Relaxed structures: InSbSeTe2

Biaxial strain was applied to a sheet of InSbSeTe2 in its plane. Positive strain is tensile. Only the atoms relaxed in the strained cells.

A sheet of InSbSeTe2, -1% biaxial strain in its plane, relaxed in PBE (GPAW):
5
Lattice="4.1833 0 0 -2.0917 3.6229 0 0 0 19.7856" pbc="T T F"
Te 2.092 1.208 6.438
Sb 0 2.415 8.189
Se 0 0 10.004
In 2.092 1.208 11.809
Te 0 2.415 13.337

A sheet of InSbSeTe2, -0.5% biaxial strain in its plane, relaxed in PBE (GPAW):
5
Lattice="4.2045 0 0 -2.1022 3.6412 0 0 0 19.7856" pbc="T T F"
Te 2.102 1.214 6.456
Sb 0 2.427 8.197
Se 0 0 10.002
In 2.102 1.214 11.803
Te 0 2.427 13.32

A sheet of InSbSeTe2, +0.5% biaxial strain in its plane, relaxed in PBE (GPAW):
5
Lattice="4.2467 0 0 -2.1234 3.6778 0 0 0 19.7856" pbc="T T F"
Te 2.123 1.226 6.492
Sb 0 2.452 8.214
Se 0 0 9.997
In 2.123 1.226 11.79
Te 0 2.452 13.285

A sheet of InSbSeTe2, +1% biaxial strain in its plane, relaxed in PBE (GPAW):
5
Lattice="4.2678 0 0 -2.1339 3.6961 0 0 0 19.7856" pbc="T T F"
Te 2.134 1.232 6.51
Sb 0 2.464 8.222
Se 0 0 9.995
In 2.134 1.232 11.783
Te 0 2.464 13.267
